Relaxed structures: Cu2GaAl2

Hydrostatic pressure was applied to Cu2GaAl2. The atoms and the lattice relaxed at each pressure.

Cu2GaAl2 (P3m1), at 2 GPa, relaxed in PBEsol (Quantum ESPRESSO):
{"group": "P3m1", "cell": {"a": 4.077, "c": 4.936}, "sites": [["Al", "1a", 0, 0, 0.0024], ["Al", "1c", "2/3", "1/3", 0.3553], ["Cu", "1b", "1/3", "2/3", 0.1518], ["Cu", "1c", "2/3", "1/3", 0.8477], ["Ga", "1b", "1/3", "2/3", 0.6428]]}

Cu2GaAl2 (P3m1), at 4 GPa, relaxed in PBEsol (Quantum ESPRESSO):
{"group": "P3m1", "cell": {"a": 4.054, "c": 4.911}, "sites": [["Al", "1a", 0, 0, 0.0018], ["Al", "1c", "2/3", "1/3", 0.3556], ["Cu", "1b", "1/3", "2/3", 0.152], ["Cu", "1c", "2/3", "1/3", 0.8477], ["Ga", "1b", "1/3", "2/3", 0.6428]]}

Cu2GaAl2 (P3m1), at 6 GPa, relaxed in PBEsol (Quantum ESPRESSO):
{"group": "P3m1", "cell": {"a": 4.034, "c": 4.888}, "sites": [["Al", "1a", 0, 0, 0.0014], ["Al", "1c", "2/3", "1/3", 0.3559], ["Cu", "1b", "1/3", "2/3", 0.1522], ["Cu", "1c", "2/3", "1/3", 0.8477], ["Ga", "1b", "1/3", "2/3", 0.6428]]}

Cu2GaAl2 (P3m1), at 8 GPa, relaxed in PBEsol (Quantum ESPRESSO):
{"group": "P3m1", "cell": {"a": 4.012, "c": 4.866}, "sites": [["Al", "1a", 0, 0, 0.001], ["Al", "1c", "2/3", "1/3", 0.3562], ["Cu", "1b", "1/3", "2/3", 0.1525], ["Cu", "1c", "2/3", "1/3", 0.8477], ["Ga", "1b", "1/3", "2/3", 0.6426]]}
